Relaxed structures: In3GaAl3P7

Biaxial strain was applied to In3GaAl3P7 in the (0001) plane. Positive strain is tensile. Indices refer to the conventional cell of the ordered crystal (R3m). The atoms and the rest of the lattice relaxed, so that the only stress is the imposed one.

In3GaAl3P7 (R3m), -2% biaxial strain in the (0001) plane, relaxed in HSE06 (VASP):
{"group": "R3m", "cell": {"a": 3.914, "c": 69.41}, "sites": [["Al", "3a", 0, 0, 0.1459], ["Al", "3a", 0, 0, 0.8578], ["Al", "3a", 0, 0, 0.9989], ["Ga", "3a", 0, 0, 0.5696], ["In", "3a", 0, 0, 0.2846], ["In", "3a", 0, 0, 0.4315], ["In", "3a", 0, 0, 0.7139], ["P", "3a", 0, 0, 0.0328], ["P", "3a", 0, 0, 0.18], ["P", "3a", 0, 0, 0.3213], ["P", "3a", 0, 0, 0.4682], ["P", "3a", 0, 0, 0.6035], ["P", "3a", 0, 0, 0.7503], ["P", "3a", 0, 0, 0.8918]]}

In3GaAl3P7 (R3m), -2% biaxial strain in the (0001) plane, relaxed in PBEsol (VASP):
{"group": "R3m", "cell": {"a": 3.907, "c": 69.29}, "sites": [["Al", "3a", 0, 0, 0.0012], ["Al", "3a", 0, 0, 0.1422], ["Al", "3a", 0, 0, 0.8542], ["Ga", "3a", 0, 0, 0.4303], ["In", "3a", 0, 0, 0.286], ["In", "3a", 0, 0, 0.5685], ["In", "3a", 0, 0, 0.7154], ["P", "3a", 0, 0, 0.108], ["P", "3a", 0, 0, 0.2497], ["P", "3a", 0, 0, 0.3966], ["P", "3a", 0, 0, 0.5319], ["P", "3a", 0, 0, 0.6788], ["P", "3a", 0, 0, 0.82], ["P", "3a", 0, 0, 0.9673]]}

In3GaAl3P7 (R3m), -2% biaxial strain in the (0001) plane, relaxed in r2SCAN (VASP):
{"group": "R3m", "cell": {"a": 3.915, "c": 69.441}, "sites": [["Al", "3a", 0, 0, 0.1459], ["Al", "3a", 0, 0, 0.8578], ["Al", "3a", 0, 0, 0.9988], ["Ga", "3a", 0, 0, 0.5696], ["In", "3a", 0, 0, 0.2846], ["In", "3a", 0, 0, 0.4316], ["In", "3a", 0, 0, 0.7139], ["P", "3a", 0, 0, 0.0327], ["P", "3a", 0, 0, 0.18], ["P", "3a", 0, 0, 0.3213], ["P", "3a", 0, 0, 0.4683], ["P", "3a", 0, 0, 0.6034], ["P", "3a", 0, 0, 0.7503], ["P", "3a", 0, 0, 0.8919]]}

In3GaAl3P7 (R3m), -1% biaxial strain in the (0001) plane, relaxed in HSE06 (VASP):
{"group": "R3m", "cell": {"a": 3.954, "c": 69.035}, "sites": [["Al", "3a", 0, 0, 0.1457], ["Al", "3a", 0, 0, 0.8577], ["Al", "3a", 0, 0, 0.9988], ["Ga", "3a", 0, 0, 0.5695], ["In", "3a", 0, 0, 0.2845], ["In", "3a", 0, 0, 0.4313], ["In", "3a", 0, 0, 0.7138], ["P", "3a", 0, 0, 0.0329], ["P", "3a", 0, 0, 0.1801], ["P", "3a", 0, 0, 0.3214], ["P", "3a", 0, 0, 0.4683], ["P", "3a", 0, 0, 0.6037], ["P", "3a", 0, 0, 0.7504], ["P", "3a", 0, 0, 0.8919]]}

In3GaAl3P7 (R3m), -1% biaxial strain in the (0001) plane, relaxed in PBEsol (VASP):
{"group": "R3m", "cell": {"a": 3.947, "c": 68.886}, "sites": [["Al", "3a", 0, 0, 0.1457], ["Al", "3a", 0, 0, 0.8577], ["Al", "3a", 0, 0, 0.9987], ["Ga", "3a", 0, 0, 0.5696], ["In", "3a", 0, 0, 0.2844], ["In", "3a", 0, 0, 0.4313], ["In", "3a", 0, 0, 0.7138], ["P", "3a", 0, 0, 0.0329], ["P", "3a", 0, 0, 0.1801], ["P", "3a", 0, 0, 0.3213], ["P", "3a", 0, 0, 0.4682], ["P", "3a", 0, 0, 0.6036], ["P", "3a", 0, 0, 0.7504], ["P", "3a", 0, 0, 0.8921]]}

In3GaAl3P7 (R3m), -1% biaxial strain in the (0001) plane, relaxed in r2SCAN (VASP):
{"group": "R3m", "cell": {"a": 3.955, "c": 69.068}, "sites": [["Al", "3a", 0, 0, 0.1458], ["Al", "3a", 0, 0, 0.8577], ["Al", "3a", 0, 0, 0.9987], ["Ga", "3a", 0, 0, 0.5696], ["In", "3a", 0, 0, 0.2844], ["In", "3a", 0, 0, 0.4314], ["In", "3a", 0, 0, 0.7138], ["P", "3a", 0, 0, 0.0328], ["P", "3a", 0, 0, 0.1801], ["P", "3a", 0, 0, 0.3214], ["P", "3a", 0, 0, 0.4683], ["P", "3a", 0, 0, 0.6036], ["P", "3a", 0, 0, 0.7504], ["P", "3a", 0, 0, 0.892]]}

In3GaAl3P7 (R3m), +1% biaxial strain in the (0001) plane, relaxed in HSE06 (VASP):
{"group": "R3m", "cell": {"a": 4.034, "c": 68.305}, "sites": [["Al", "3a", 0, 0, 0.0013], ["Al", "3a", 0, 0, 0.1425], ["Al", "3a", 0, 0, 0.8545], ["Ga", "3a", 0, 0, 0.4305], ["In", "3a", 0, 0, 0.2865], ["In", "3a", 0, 0, 0.5691], ["In", "3a", 0, 0, 0.7158], ["P", "3a", 0, 0, 0.1079], ["P", "3a", 0, 0, 0.2494], ["P", "3a", 0, 0, 0.396], ["P", "3a", 0, 0, 0.5316], ["P", "3a", 0, 0, 0.6783], ["P", "3a", 0, 0, 0.8197], ["P", "3a", 0, 0, 0.9668]]}

In3GaAl3P7 (R3m), +1% biaxial strain in the (0001) plane, relaxed in PBEsol (VASP):
{"group": "R3m", "cell": {"a": 4.026, "c": 68.109}, "sites": [["Al", "3a", 0, 0, 0.0014], ["Al", "3a", 0, 0, 0.1425], ["Al", "3a", 0, 0, 0.8545], ["Ga", "3a", 0, 0, 0.4305], ["In", "3a", 0, 0, 0.2865], ["In", "3a", 0, 0, 0.569], ["In", "3a", 0, 0, 0.7158], ["P", "3a", 0, 0, 0.1078], ["P", "3a", 0, 0, 0.2494], ["P", "3a", 0, 0, 0.3961], ["P", "3a", 0, 0, 0.5316], ["P", "3a", 0, 0, 0.6784], ["P", "3a", 0, 0, 0.8197], ["P", "3a", 0, 0, 0.9668]]}

In3GaAl3P7 (R3m), +1% biaxial strain in the (0001) plane, relaxed in r2SCAN (VASP):
{"group": "R3m", "cell": {"a": 4.035, "c": 68.35}, "sites": [["Al", "3a", 0, 0, 0.1456], ["Al", "3a", 0, 0, 0.8575], ["Al", "3a", 0, 0, 0.9986], ["Ga", "3a", 0, 0, 0.5695], ["In", "3a", 0, 0, 0.2842], ["In", "3a", 0, 0, 0.431], ["In", "3a", 0, 0, 0.7135], ["P", "3a", 0, 0, 0.0331], ["P", "3a", 0, 0, 0.1803], ["P", "3a", 0, 0, 0.3216], ["P", "3a", 0, 0, 0.4685], ["P", "3a", 0, 0, 0.6039], ["P", "3a", 0, 0, 0.7506], ["P", "3a", 0, 0, 0.8921]]}

In3GaAl3P7 (R3m), +2% biaxial strain in the (0001) plane, relaxed in HSE06 (VASP):
{"group": "R3m", "cell": {"a": 4.074, "c": 67.966}, "sites": [["Al", "3a", 0, 0, 0.0013], ["Al", "3a", 0, 0, 0.1426], ["Al", "3a", 0, 0, 0.8546], ["Ga", "3a", 0, 0, 0.4306], ["In", "3a", 0, 0, 0.2867], ["In", "3a", 0, 0, 0.5692], ["In", "3a", 0, 0, 0.7159], ["P", "3a", 0, 0, 0.1078], ["P", "3a", 0, 0, 0.2493], ["P", "3a", 0, 0, 0.3959], ["P", "3a", 0, 0, 0.5316], ["P", "3a", 0, 0, 0.6782], ["P", "3a", 0, 0, 0.8197], ["P", "3a", 0, 0, 0.9667]]}

In3GaAl3P7 (R3m), +2% biaxial strain in the (0001) plane, relaxed in PBEsol (VASP):
{"group": "R3m", "cell": {"a": 4.066, "c": 67.742}, "sites": [["Al", "3a", 0, 0, 0.0015], ["Al", "3a", 0, 0, 0.1426], ["Al", "3a", 0, 0, 0.8546], ["Ga", "3a", 0, 0, 0.4306], ["In", "3a", 0, 0, 0.2867], ["In", "3a", 0, 0, 0.5692], ["In", "3a", 0, 0, 0.7159], ["P", "3a", 0, 0, 0.1077], ["P", "3a", 0, 0, 0.2493], ["P", "3a", 0, 0, 0.3959], ["P", "3a", 0, 0, 0.5315], ["P", "3a", 0, 0, 0.6782], ["P", "3a", 0, 0, 0.8196], ["P", "3a", 0, 0, 0.9667]]}

In3GaAl3P7 (R3m), +2% biaxial strain in the (0001) plane, relaxed in r2SCAN (VASP):
{"group": "R3m", "cell": {"a": 4.075, "c": 68.011}, "sites": [["Al", "3a", 0, 0, 0.0014], ["Al", "3a", 0, 0, 0.1426], ["Al", "3a", 0, 0, 0.8545], ["Ga", "3a", 0, 0, 0.4306], ["In", "3a", 0, 0, 0.2867], ["In", "3a", 0, 0, 0.5692], ["In", "3a", 0, 0, 0.7159], ["P", "3a", 0, 0, 0.1078], ["P", "3a", 0, 0, 0.2493], ["P", "3a", 0, 0, 0.3959], ["P", "3a", 0, 0, 0.5315], ["P", "3a", 0, 0, 0.6782], ["P", "3a", 0, 0, 0.8196], ["P", "3a", 0, 0, 0.9668]]}

In3GaAl3P7 (R3m), +2% biaxial strain in the (0001) plane, other dimensions held, relaxed in HSE06 (VASP):
{"group": "R3m", "cell": {"a": 4.074, "c": 68.658}, "sites": [["Al", "3a", 0, 0, 0.0013], ["Al", "3a", 0, 0, 0.1425], ["Al", "3a", 0, 0, 0.8545], ["Ga", "3a", 0, 0, 0.4305], ["In", "3a", 0, 0, 0.2866], ["In", "3a", 0, 0, 0.5692], ["In", "3a", 0, 0, 0.7158], ["P", "3a", 0, 0, 0.1079], ["P", "3a", 0, 0, 0.2494], ["P", "3a", 0, 0, 0.3959], ["P", "3a", 0, 0, 0.5317], ["P", "3a", 0, 0, 0.6783], ["P", "3a", 0, 0, 0.8197], ["P", "3a", 0, 0, 0.9667]]}

In3GaAl3P7 (R3m), +2% biaxial strain in the (0001) plane, other dimensions held, relaxed in PBEsol (VASP):
{"group": "R3m", "cell": {"a": 4.066, "c": 68.491}, "sites": [["Al", "3a", 0, 0, 0.0014], ["Al", "3a", 0, 0, 0.1425], ["Al", "3a", 0, 0, 0.8546], ["Ga", "3a", 0, 0, 0.4305], ["In", "3a", 0, 0, 0.2866], ["In", "3a", 0, 0, 0.5692], ["In", "3a", 0, 0, 0.7159], ["P", "3a", 0, 0, 0.1077], ["P", "3a", 0, 0, 0.2494], ["P", "3a", 0, 0, 0.396], ["P", "3a", 0, 0, 0.5317], ["P", "3a", 0, 0, 0.6783], ["P", "3a", 0, 0, 0.8197], ["P", "3a", 0, 0, 0.9667]]}

In3GaAl3P7 (R3m), +2% biaxial strain in the (0001) plane, other dimensions held, relaxed in r2SCAN (VASP):
{"group": "R3m", "cell": {"a": 4.075, "c": 68.702}, "sites": [["Al", "3a", 0, 0, 0.0013], ["Al", "3a", 0, 0, 0.1425], ["Al", "3a", 0, 0, 0.8544], ["Ga", "3a", 0, 0, 0.4305], ["In", "3a", 0, 0, 0.2866], ["In", "3a", 0, 0, 0.5691], ["In", "3a", 0, 0, 0.7159], ["P", "3a", 0, 0, 0.1079], ["P", "3a", 0, 0, 0.2494], ["P", "3a", 0, 0, 0.396], ["P", "3a", 0, 0, 0.5316], ["P", "3a", 0, 0, 0.6783], ["P", "3a", 0, 0, 0.8197], ["P", "3a", 0, 0, 0.9668]]}
